Relaxed structures: In4Al3P7

In In4Al3P7, one P atom in 21 (site 4 of 7) was replaced by C or O. All runs used one cell of 42 atoms, in which the atoms and the lattice relaxed.

In4Al3P7 (R3m), relaxed in SG4 (VASP):
{"group": "R3m", "cell": {"a": 4.02, "c": 69.117}, "sites": [["Al", "3a", 0, 0, 0.0001], ["Al", "3a", 0, 0, 0.2889], ["Al", "3a", 0, 0, 0.7111], ["In", "3a", 0, 0, 0.1418], ["In", "3a", 0, 0, 0.4252], ["In", "3a", 0, 0, 0.5752], ["In", "3a", 0, 0, 0.8585], ["P", "3a", 0, 0, 0.0343], ["P", "3a", 0, 0, 0.1784], ["P", "3a", 0, 0, 0.3231], ["P", "3a", 0, 0, 0.4617], ["P", "3a", 0, 0, 0.6121], ["P", "3a", 0, 0, 0.7451], ["P", "3a", 0, 0, 0.8951]]}

In4Al3P7 (R3m), relaxed in HSE06 (our DFT code):
{"group": "R3m", "cell": {"a": 4.041, "c": 69.479}, "sites": [["Al", "3a", 0, 0, 0.2888], ["Al", "3a", 0, 0, 0.7111], ["Al", "3a", 0, 0, 0.9999], ["In", "3a", 0, 0, 0.1416], ["In", "3a", 0, 0, 0.4249], ["In", "3a", 0, 0, 0.5748], ["In", "3a", 0, 0, 0.8582], ["P", "3a", 0, 0, 0.105], ["P", "3a", 0, 0, 0.2548], ["P", "3a", 0, 0, 0.3881], ["P", "3a", 0, 0, 0.5383], ["P", "3a", 0, 0, 0.677], ["P", "3a", 0, 0, 0.8216], ["P", "3a", 0, 0, 0.9657]]}

C substituting for P (site 4 of 7) in In4Al3P7 (R3m), 1 in 21, relaxed in r2SCAN (our DFT code):
42
Lattice="-6.0105 -3.4701 0.0004 -6.01 3.4694 0.0002 -2.0024 -1.1561 -23.0855" pbc="T T T"
P -8.013 0.001 -22.354
P -4.005 0 -22.355
P -6.01 -3.47 -22.348
Al -6.01 -3.47 -19.967
Al -8.013 0.001 -19.976
Al -4.006 0 -19.976
P -8.017 -2.311 -19.251
P -4.003 -2.311 -19.252
P -6.009 1.152 -19.252
In -8.014 -2.312 -16.686
In -4.004 -2.312 -16.686
In -6.009 1.155 -16.686
P -10.026 -1.151 -15.712
P -6.009 -1.167 -15.712
P -1.993 -1.151 -15.713
In -6.009 -1.41 -13.143
In -10.236 -1.03 -13.143
In -1.783 -1.03 -13.144
C -6.01 -3.47 -12.374
P -8.013 0 -12.386
P -4.006 0 -12.386
In -6.01 -3.47 -10.186
In -8.013 0 -9.869
In -4.006 0 -9.869
P -7.956 -2.347 -8.962
P -4.064 -2.346 -8.962
P -6.01 1.223 -8.963
In -7.995 -2.324 -6.435
In -4.025 -2.324 -6.434
In -6.01 1.178 -6.435
P -10.004 -1.165 -5.465
P -2.016 -1.164 -5.465
P -6.01 -1.142 -5.465
Al -10.014 -1.159 -3.107
Al -6.011 -1.153 -3.107
Al -2.006 -1.158 -3.108
P -6.01 -3.47 -2.384
P -8.014 0 -2.375
P -4.007 -0.001 -2.375
Al -6.01 -3.47 -0.004
Al -8.014 0 0.001
Al -4.007 -0.001 0.001

C substituting for P (site 4 of 7) in In4Al3P7 (R3m), 1 in 21, relaxed in PBEsol (our DFT code):
42
Lattice="-5.9905 -3.4586 0.0004 -5.9896 3.457 0.0002 -1.9956 -1.1522 -22.9889" pbc="T T T"
Al -9.983 -1.153 -22.983
Al -5.989 -1.154 -22.984
P -5.99 -3.458 -22.253
P -7.986 0.001 -22.26
P -3.991 0 -22.26
Al -5.99 -3.459 -19.874
Al -7.986 0 -19.884
Al -3.992 -0.001 -19.884
P -7.991 -2.303 -19.163
P -3.99 -2.303 -19.163
P -5.989 1.147 -19.163
In -7.987 -2.305 -16.61
In -3.992 -2.304 -16.61
In -5.989 1.151 -16.611
P -5.99 -1.162 -15.639
P -9.991 -1.149 -15.638
P -1.988 -1.148 -15.639
In -5.989 -1.407 -13.082
In -10.203 -1.026 -13.082
In -1.776 -1.025 -13.082
C -5.99 -3.458 -12.325
P -7.986 0 -12.342
P -3.993 0 -12.342
In -5.99 -3.458 -10.149
In -7.986 -0.001 -9.834
In -3.993 0 -9.834
P -7.927 -2.34 -8.932
P -4.053 -2.34 -8.932
P -5.99 1.221 -8.932
In -7.967 -2.317 -6.416
In -4.013 -2.317 -6.416
In -5.989 1.175 -6.417
P -9.969 -1.162 -5.45
P -2.011 -1.161 -5.451
P -5.99 -1.137 -5.451
Al -9.98 -1.156 -3.095
Al -2 -1.154 -3.095
Al -5.99 -1.149 -3.095
P -5.99 -3.458 -2.379
P -7.987 -0.001 -2.368
P -3.993 -0.001 -2.368
Al -5.99 -3.458 -0.002

C substituting for P (site 4 of 7) in In4Al3P7 (R3m), 1 in 21, relaxed in SG4 (VASP):
42
Lattice="-5.9729 -3.4485 0.0005 -5.9728 3.4482 0.0003 -1.9895 -1.1486 -22.9449" pbc="T T T"
Al -9.954 -1.148 -22.937
Al -5.971 -1.15 -22.938
P -5.973 -3.448 -22.213
P -7.962 0.002 -22.22
P -3.979 0 -22.22
Al -7.963 0.001 -19.852
Al -3.98 0 -19.852
Al -5.973 -3.448 -19.843
P -7.967 -2.296 -19.135
P -3.978 -2.296 -19.136
P -5.971 1.145 -19.136
In -7.962 -2.298 -16.588
In -3.981 -2.298 -16.589
In -5.971 1.15 -16.589
P -5.971 -1.156 -15.611
P -9.96 -1.145 -15.61
P -1.983 -1.145 -15.611
In -5.972 -1.404 -13.059
In -10.174 -1.022 -13.059
In -1.769 -1.021 -13.06
C -5.971 -3.448 -12.304
P -7.963 0.001 -12.32
P -3.98 0.001 -12.32
In -5.972 -3.448 -10.137
In -7.963 0 -9.816
In -3.981 0 -9.816
P -7.9 -2.335 -8.909
P -4.044 -2.335 -8.909
P -5.972 1.222 -8.909
In -7.944 -2.311 -6.399
In -4.002 -2.311 -6.398
In -5.973 1.172 -6.399
P -9.94 -1.159 -5.428
P -2.006 -1.158 -5.429
P -5.973 -1.132 -5.429
Al -9.952 -1.152 -3.08
Al -1.994 -1.151 -3.08
Al -5.973 -1.146 -3.08
P -5.973 -3.448 -2.37
P -7.964 0 -2.359
P -3.982 -0.001 -2.359
Al -5.972 -3.448 0

C substituting for P (site 4 of 7) in In4Al3P7 (R3m), 1 in 21, relaxed in r2SCAN+D4 (our DFT code):
42
Lattice="-5.9907 -3.4587 0.0004 -5.9905 3.4585 0.0002 -1.9959 -1.1523 -23.0163" pbc="T T T"
P -5.99 -3.459 -22.282
P -7.986 0.001 -22.288
P -3.992 0 -22.288
Al -5.99 -3.459 -19.907
Al -7.987 0.001 -19.916
Al -3.992 0 -19.916
P -7.991 -2.303 -19.195
P -3.99 -2.303 -19.195
P -5.989 1.149 -19.195
In -7.988 -2.304 -16.639
In -3.991 -2.304 -16.639
In -5.989 1.152 -16.639
P -5.989 -1.162 -15.665
P -9.992 -1.147 -15.665
P -1.987 -1.147 -15.666
In -5.99 -1.404 -13.106
In -10.201 -1.027 -13.106
In -1.778 -1.027 -13.106
P -3.993 0 -12.35
C -5.99 -3.458 -12.338
P -7.987 0 -12.35
In -5.99 -3.458 -10.156
In -7.987 0 -9.84
In -3.993 0 -9.84
P -7.929 -2.339 -8.935
P -4.051 -2.339 -8.934
P -5.99 1.22 -8.935
In -7.969 -2.317 -6.415
In -4.012 -2.317 -6.415
In -5.991 1.174 -6.415
P -9.971 -1.161 -5.446
P -2.01 -1.161 -5.447
P -5.991 -1.137 -5.446
Al -9.981 -1.155 -3.095
Al -2 -1.155 -3.096
Al -5.991 -1.149 -3.095
P -5.99 -3.459 -2.377
P -7.988 0 -2.367
P -3.994 -0.001 -2.367
Al -5.99 -3.458 -0.004
Al -7.988 0 0.002
Al -3.994 -0.001 0.002

C substituting for P (site 4 of 7) in In4Al3P7 (R3m), 1 in 21, relaxed in HSE06 (our DFT code):
42
Lattice="-6.0056 -3.4673 0 -6.0051 3.4665 0 -2.0018 -1.1557 -23.067" pbc="T T T"
P -6.006 -3.468 -22.331
P -8.007 0 -22.338
P -4.003 -0.001 -22.338
Al -6.006 -3.468 -19.952
Al -8.007 0 -19.961
Al -4.003 -0.001 -19.961
P -8.012 -2.309 -19.234
P -4 -2.31 -19.234
P -6.005 1.15 -19.234
In -8.009 -2.311 -16.673
In -4.002 -2.31 -16.673
In -6.005 1.153 -16.673
P -10.019 -1.151 -15.698
P -6.006 -1.168 -15.698
P -1.992 -1.15 -15.699
In -6.005 -1.411 -13.131
In -10.23 -1.028 -13.131
In -1.78 -1.028 -13.131
C -6.006 -3.467 -12.363
P -8.007 0 -12.375
P -4.004 0 -12.375
In -6.005 -3.467 -10.18
In -8.007 0 -9.862
In -4.003 0 -9.862
P -7.95 -2.345 -8.956
P -4.062 -2.345 -8.955
P -6.005 1.222 -8.956
In -7.988 -2.322 -6.429
In -4.022 -2.322 -6.428
In -6.005 1.177 -6.429
P -9.995 -1.164 -5.464
P -2.015 -1.163 -5.464
P -6.005 -1.14 -5.464
Al -10.006 -1.158 -3.105
Al -6.005 -1.152 -3.105
Al -2.005 -1.157 -3.105
P -6.005 -3.467 -2.384
P -8.007 0 -2.374
P -4.003 -0.001 -2.374
Al -6.005 -3.467 -0.005
Al -8.008 0 0.001
Al -4.004 -0.001 0.001

O substituting for P (site 4 of 7) in In4Al3P7 (R3m), 1 in 21, spin-polarized, relaxed in r2SCAN (our DFT code):
42
Lattice="-6.0251 -3.4786 0.0002 -6.0243 3.4772 0.0001 -2.0077 -1.1591 -23.0523" pbc="T T T"
P -6.025 -3.479 -22.318
P -8.032 0 -22.326
P -4.015 -0.001 -22.326
Al -8.032 0 -19.951
Al -4.015 0 -19.951
Al -6.025 -3.479 -19.94
P -8.038 -2.316 -19.225
P -4.011 -2.316 -19.225
P -6.024 1.153 -19.225
In -8.041 -2.316 -16.661
In -4.008 -2.314 -16.662
In -6.026 1.15 -16.661
P -6.025 -1.183 -15.706
P -10.062 -1.149 -15.705
P -1.988 -1.148 -15.7
In -6.018 -1.369 -13.158
In -10.219 -1.051 -13.158
In -1.825 -1.054 -13.15
O -6.022 -3.477 -12.352
P -8.028 -0.006 -12.346
P -4.018 0.006 -12.346
In -6.026 -3.479 -10.074
In -8.033 -0.002 -9.818
In -4.018 0 -9.819
P -7.99 -2.346 -8.956
P -4.061 -2.345 -8.96
P -6.026 1.209 -8.957
In -8.012 -2.331 -6.414
In -4.038 -2.331 -6.416
In -6.024 1.183 -6.414
P -10.027 -1.168 -5.465
P -2.022 -1.168 -5.466
P -6.025 -1.144 -5.466
Al -10.039 -1.162 -3.108
Al -6.025 -1.157 -3.108
Al -2.012 -1.161 -3.109
P -6.025 -3.479 -2.387
P -8.034 -0.001 -2.378
P -4.017 -0.001 -2.378
Al -6.025 -3.478 -0.009
Al -8.034 -0.001 -0.004
Al -4.017 -0.001 -0.004

O substituting for P (site 4 of 7) in In4Al3P7 (R3m), 1 in 21, spin-polarized, relaxed in PBEsol (our DFT code):
42
Lattice="-6.0069 -3.4681 0 -6.006 3.4666 0 -2.0022 -1.156 -22.9564" pbc="T T T"
P -6.007 -3.468 -22.224
P -8.008 0 -22.233
P -4.003 -0.001 -22.233
Al -8.008 0 -19.861
Al -4.004 -0.001 -19.861
Al -6.007 -3.468 -19.849
P -8.014 -2.309 -19.139
P -4 -2.309 -19.139
P -6.006 1.149 -19.139
In -8.018 -2.31 -16.588
In -3.997 -2.307 -16.589
In -6.008 1.146 -16.588
P -6.007 -1.18 -15.637
P -10.031 -1.146 -15.637
P -1.984 -1.145 -15.632
In -6.001 -1.362 -13.102
In -1.823 -1.053 -13.095
In -10.186 -1.049 -13.102
O -6.004 -3.467 -12.3
P -8.005 -0.006 -12.297
P -4.006 0.005 -12.297
In -6.008 -3.469 -10.034
In -8.009 -0.002 -9.78
In -4.006 0 -9.78
P -7.965 -2.339 -8.924
P -4.05 -2.338 -8.927
P -6.008 1.206 -8.924
In -7.986 -2.325 -6.393
In -4.026 -2.325 -6.394
In -6.006 1.181 -6.393
P -9.995 -1.166 -5.451
P -2.017 -1.165 -5.451
P -6.006 -1.139 -5.451
Al -10.008 -1.159 -3.096
Al -6.007 -1.153 -3.096
Al -2.006 -1.158 -3.096
P -6.007 -3.468 -2.382
P -8.01 -0.001 -2.372
P -4.005 -0.001 -2.372
Al -6.006 -3.468 -0.006
Al -8.009 0 0
Al -4.004 -0.001 0

O substituting for P (site 4 of 7) in In4Al3P7 (R3m), 1 in 21, spin-polarized, relaxed in r2SCAN+D4 (our DFT code):
42
Lattice="-6.0056 -3.4673 0.0003 -6.0048 3.466 0.0002 -2.001 -1.1553 -22.9802" pbc="T T T"
P -8.006 0 -22.257
P -4.002 0 -22.257
P -6.005 -3.467 -22.249
Al -6.005 -3.467 -19.877
Al -8.006 0 -19.888
Al -4.002 0 -19.888
P -8.012 -2.309 -19.166
P -3.998 -2.308 -19.166
P -6.004 1.149 -19.166
In -8.015 -2.309 -16.611
In -3.994 -2.306 -16.612
In -6.006 1.146 -16.611
P -6.005 -1.179 -15.656
P -10.029 -1.145 -15.656
P -1.982 -1.145 -15.651
In -5.999 -1.364 -13.117
In -1.82 -1.051 -13.11
In -10.186 -1.047 -13.117
O -6.002 -3.465 -12.314
P -8.002 -0.005 -12.308
P -4.005 0.006 -12.308
In -6.007 -3.468 -10.047
In -8.007 -0.002 -9.788
In -4.005 0 -9.788
P -7.963 -2.339 -8.928
P -4.05 -2.338 -8.931
P -6.006 1.207 -8.928
In -7.985 -2.324 -6.394
In -4.025 -2.324 -6.396
In -6.005 1.18 -6.394
P -9.994 -1.165 -5.447
P -2.016 -1.164 -5.447
P -6.005 -1.14 -5.447
Al -10.006 -1.159 -3.096
Al -6.006 -1.153 -3.097
Al -2.005 -1.158 -3.097
P -6.006 -3.467 -2.379
P -8.008 -0.001 -2.37
P -4.004 -0.001 -2.37
Al -6.005 -3.467 -0.008
Al -8.008 0 -0.002
Al -4.003 -0.001 -0.003

O substituting for P (site 4 of 7) in In4Al3P7 (R3m), 1 in 21, spin-polarized, relaxed in HSE06 (our DFT code):
42
Lattice="-6.022 -3.4768 0.0007 -6.0215 3.476 0.0004 -2.0053 -1.1577 -23.02" pbc="T T T"
P -6.021 -3.476 -22.288
P -8.027 0.001 -22.295
P -4.012 0.001 -22.295
Al -6.02 -3.476 -19.911
Al -8.027 0.001 -19.922
Al -4.012 0.001 -19.922
P -8.032 -2.314 -19.194
P -4.008 -2.314 -19.195
P -6.02 1.154 -19.195
In -8.036 -2.314 -16.634
In -4.004 -2.312 -16.636
In -6.021 1.151 -16.635
P -6.02 -1.182 -15.683
P -10.055 -1.146 -15.683
P -1.985 -1.146 -15.678
In -6.015 -1.366 -13.137
In -1.826 -1.055 -13.129
In -10.212 -1.05 -13.137
O -6.018 -3.474 -12.333
P -8.024 -0.006 -12.329
P -4.016 0.007 -12.33
In -6.024 -3.478 -10.056
In -8.029 -0.002 -9.806
In -4.015 0.001 -9.806
P -7.987 -2.343 -8.946
P -4.058 -2.343 -8.95
P -6.022 1.208 -8.946
In -8.009 -2.33 -6.404
In -4.036 -2.33 -6.407
In -6.022 1.182 -6.404
P -10.023 -1.167 -5.461
P -2.022 -1.167 -5.463
P -6.022 -1.144 -5.462
Al -10.034 -1.161 -3.104
Al -6.022 -1.156 -3.104
Al -2.01 -1.161 -3.105
P -6.022 -3.477 -2.384
P -8.03 0 -2.376
P -4.015 -0.001 -2.376
Al -6.022 -3.477 -0.008
Al -8.03 0 -0.003
Al -4.015 -0.001 -0.003
